Relaxed structures: CsYCdSe3

In CsYCdSe3, a fraction x of the Se atoms was replaced by Te. Every composition used one cell of 12 atoms with 6 of these sites, and the atoms and the lattice relaxed.

CsYCdTe3 (Cmcm), relaxed in PBE (VASP):
{"group": "Cmcm", "cell": {"a": 4.55, "b": 17.361, "c": 11.89}, "sites": [["Cd", "4c", 0, 0.4635, 0.25], ["Cs", "4c", 0, 0.2486, 0.75], ["Te", "4c", 0, 0.0656, 0.25], ["Te", "8f", 0, 0.3803, 0.0465], ["Y", "4a", 0, 0, 0]]}
